Ti6Ni4InGa (I4/mmm)

This crystal was modelled from Ti3Fe2Ga (P4/mmm) by replacing Fe by Ni, then replacing 50% of the Ga by In in an ordered pattern.

Method
The geometry is from r2SCAN (our DFT code, 500 eV cutoff) under symmetry constraints. Values from the hybrid HSE06 (our DFT code) and PBEsol (our DFT code) follow a separate relaxation.

Computing times, on virtual CPUs of a shared AMD EPYC server
Method | k-points | One run
r2SCAN (our DFT code) | 8×8×8 | 2.1 min on 1 CPU
PBEsol (our DFT code) | 8×8×8 | 80 s on 1 CPU
SCAN (VASP) | 8×8×8 | not given
HISS (our DFT code) | 8×8×8 | 78 s on 16 CPUs
HSE06 (our DFT code) | 8×8×8 | 76 s on 16 CPUs
One run is the wall time to compute the 12-atom cell from scratch, at fixed geometry with those k-points, plus any analysis of its bands, orbitals and charges, which differs between methods.

The properties listed below are for a state with no moment on Ni. HSE06 tends to make a metal's bands too wide and its moments too large, so a GGA is often nearer to measurement. The density of states is a broadened average over interpolated bands, and can be 20% or more from the value at the Fermi level itself.

Structure
The crystal is tetragonal (I4/mmm). Its primitive cell in extended XYZ format, in Å:
12
Lattice="-2.9095 2.9095 0 -2.9095 -2.9095 0 2.9095 0 10.4132" pbc="T T T"
Ti 0 0 0
Ti -2.91 0 0
Ti 0 0 3.134
Ti -2.91 0 3.134
Ti 0 0 7.279
Ti -2.91 0 7.279
Ni -1.455 -1.455 1.432
Ni -1.455 1.455 1.42
Ni -1.455 -1.455 8.981
Ni -1.455 1.455 8.993
In -1.455 -1.455 5.207
Ga -1.455 1.455 5.207

Properties
Formation energy (eV/atom): r2SCAN gives −0.342, HSE06 gives −0.299, PBEsol gives −0.359
Volume per atom (Å³): r2SCAN gives 14.69, HSE06 gives 14.71, PBEsol gives 14.38
Bulk modulus (GPa): PBEsol gives 145
Density of states within 0.4 eV of E_F (states/eV per atom): r2SCAN gives 1.00, HSE06 gives 0.63, PBEsol gives 1.10

It has no band gap in r2SCAN, and the states at the Fermi level are mainly Ti d and Ni d. It has none in HISS or HSE06 either. SOGGA11 in the program VASP disagrees on the volume per atom, giving 15.83 Å³.

Stability
At 0 K, r2SCAN finds no imaginary vibration at the zone centre, though the machine-learned potential PET-OMat-S finds it unstable, with imaginary vibration in a supercell of 48 atoms (down to 44i cm⁻¹). Its r2SCAN energy of mixing from Ti3Ni2Ga and Ti3Ni2In in the P4/mmm structure is +11 meV/atom.